Relaxed structures: FePt6Cu

In FePt6Cu, every Pt atom was replaced by Ni, Pd or Ir. Each began in the structure of FePt6Cu, and the atoms and the lattice relaxed within its symmetry.

FePt6Cu (P4/mmm), spin-polarized, relaxed in LDA (our DFT code) (doubtful):
{"group": "P4/mmm", "cell": {"a": 3.823, "c": 7.614}, "sites": [["Cu", "1b", 0, 0, 0.5], ["Fe", "1a", 0, 0, 0], ["Pt", "1c", 0.5, 0.5, 0], ["Pt", "1d", 0.5, 0.5, 0.5], ["Pt", "4i", 0, 0.5, 0.2484]]}

FePt6Cu (P4/mmm), spin-polarized, relaxed in HSE06 (our DFT code) (doubtful):
{"group": "P4/mmm", "cell": {"a": 3.899, "c": 7.649}, "sites": [["Cu", "1b", 0, 0, 0.5], ["Fe", "1a", 0, 0, 0], ["Pt", "1c", 0.5, 0.5, 0], ["Pt", "1d", 0.5, 0.5, 0.5], ["Pt", "4i", 0, 0.5, 0.2483]]}

FePt6Cu (P4/mmm), spin-polarized, relaxed in BLYP (SIESTA):
{"group": "P4/mmm", "cell": {"a": 3.992, "c": 7.896}, "sites": [["Cu", "1b", 0, 0, 0.5], ["Fe", "1a", 0, 0, 0], ["Pt", "1c", 0.5, 0.5, 0], ["Pt", "1d", 0.5, 0.5, 0.5], ["Pt", "4i", 0, 0.5, 0.248]]}

FeNi6Cu (P4/mmm), spin-polarized, relaxed in LDA (our DFT code):
{"group": "P4/mmm", "cell": {"a": 3.445, "c": 6.876}, "sites": [["Cu", "1b", 0, 0, 0.5], ["Fe", "1a", 0, 0, 0], ["Ni", "1c", 0.5, 0.5, 0], ["Ni", "1d", 0.5, 0.5, 0.5], ["Ni", "4i", 0, 0.5, 0.2468]]}

FeNi6Cu (P4/mmm), spin-polarized, relaxed in r2SCAN (our DFT code):
{"group": "P4/mmm", "cell": {"a": 3.512, "c": 6.977}, "sites": [["Cu", "1b", 0, 0, 0.5], ["Fe", "1a", 0, 0, 0], ["Ni", "1c", 0.5, 0.5, 0], ["Ni", "1d", 0.5, 0.5, 0.5], ["Ni", "4i", 0, 0.5, 0.248]]}

FeNi6Cu (P4/mmm), spin-polarized, relaxed in HSE06 (our DFT code) (doubtful):
{"group": "P4/mmm", "cell": {"a": 3.622, "c": 6.856}, "sites": [["Cu", "1b", 0, 0, 0.5], ["Fe", "1a", 0, 0, 0], ["Ni", "1c", 0.5, 0.5, 0], ["Ni", "1d", 0.5, 0.5, 0.5], ["Ni", "4i", 0, 0.5, 0.249]]}

FePd6Cu (P4/mmm), spin-polarized, relaxed in LDA (our DFT code):
{"group": "P4/mmm", "cell": {"a": 3.783, "c": 7.534}, "sites": [["Cu", "1b", 0, 0, 0.5], ["Fe", "1a", 0, 0, 0], ["Pd", "1c", 0.5, 0.5, 0], ["Pd", "1d", 0.5, 0.5, 0.5], ["Pd", "4i", 0, 0.5, 0.2482]]}

FePd6Cu (P4/mmm), spin-polarized, relaxed in r2SCAN (our DFT code):
{"group": "P4/mmm", "cell": {"a": 3.861, "c": 7.654}, "sites": [["Cu", "1b", 0, 0, 0.5], ["Fe", "1a", 0, 0, 0], ["Pd", "1c", 0.5, 0.5, 0], ["Pd", "1d", 0.5, 0.5, 0.5], ["Pd", "4i", 0, 0.5, 0.248]]}

FePd6Cu (P4/mmm), spin-polarized, relaxed in HSE06 (our DFT code) (doubtful):
{"group": "P4/mmm", "cell": {"a": 3.855, "c": 7.748}, "sites": [["Cu", "1b", 0, 0, 0.5], ["Fe", "1a", 0, 0, 0], ["Pd", "1c", 0.5, 0.5, 0], ["Pd", "1d", 0.5, 0.5, 0.5], ["Pd", "4i", 0, 0.5, 0.247]]}

FeIr6Cu (P4/mmm), spin-polarized, relaxed in LDA (our DFT code) (doubtful):
{"group": "P4/mmm", "cell": {"a": 3.743, "c": 7.482}, "sites": [["Cu", "1b", 0, 0, 0.5], ["Fe", "1a", 0, 0, 0], ["Ir", "1c", 0.5, 0.5, 0], ["Ir", "1d", 0.5, 0.5, 0.5], ["Ir", "4i", 0, 0.5, 0.2438]]}

FeIr6Cu (P4/mmm), spin-polarized, relaxed in HSE06 (our DFT code) (doubtful):
{"group": "P4/mmm", "cell": {"a": 3.806, "c": 7.592}, "sites": [["Cu", "1b", 0, 0, 0.5], ["Fe", "1a", 0, 0, 0], ["Ir", "1c", 0.5, 0.5, 0], ["Ir", "1d", 0.5, 0.5, 0.5], ["Ir", "4i", 0, 0.5, 0.2493]]}

FeIr6Cu (P4/mmm), spin-polarized, relaxed in BLYP (SIESTA) (doubtful):
{"group": "P4/mmm", "cell": {"a": 3.896, "c": 7.769}, "sites": [["Cu", "1b", 0, 0, 0.5], ["Fe", "1a", 0, 0, 0], ["Ir", "1c", 0.5, 0.5, 0], ["Ir", "1d", 0.5, 0.5, 0.5], ["Ir", "4i", 0, 0.5, 0.2464]]}

FeIr6Cu (P4/mmm), held on the lattice of FePt6Cu, spin-polarized, relaxed in PBEsol (VASP) (doubtful):
{"group": "P4/mmm", "cell": {"a": 3.851, "c": 7.667}, "sites": [["Cu", "1b", 0, 0, 0.5], ["Fe", "1a", 0, 0, 0], ["Ir", "1c", 0.5, 0.5, 0], ["Ir", "1d", 0.5, 0.5, 0.5], ["Ir", "4i", 0, 0.5, 0.2455]]}

FeIr6Cu (P4/mmm), held on the lattice of FePt6Cu, spin-polarized, relaxed in LDA (our DFT code) (doubtful):
{"group": "P4/mmm", "cell": {"a": 3.823, "c": 7.616}, "sites": [["Cu", "1b", 0, 0, 0.5], ["Fe", "1a", 0, 0, 0], ["Ir", "1c", 0.5, 0.5, 0], ["Ir", "1d", 0.5, 0.5, 0.5], ["Ir", "4i", 0, 0.5, 0.2427]]}

FeIr6Cu (P4/mmm), held on the lattice of FePt6Cu, spin-polarized, relaxed in r2SCAN (our DFT code) (doubtful):
{"group": "P4/mmm", "cell": {"a": 3.885, "c": 7.704}, "sites": [["Cu", "1b", 0, 0, 0.5], ["Fe", "1a", 0, 0, 0], ["Ir", "1c", 0.5, 0.5, 0], ["Ir", "1d", 0.5, 0.5, 0.5], ["Ir", "4i", 0, 0.5, 0.248]]}

FeIr6Cu (P4/mmm), held on the lattice of FePt6Cu, spin-polarized, relaxed in HSE06 (our DFT code) (doubtful):
{"group": "P4/mmm", "cell": {"a": 3.899, "c": 7.649}, "sites": [["Cu", "1b", 0, 0, 0.5], ["Fe", "1a", 0, 0, 0], ["Ir", "1c", 0.5, 0.5, 0], ["Ir", "1d", 0.5, 0.5, 0.5], ["Ir", "4i", 0, 0.5, 0.2497]]}
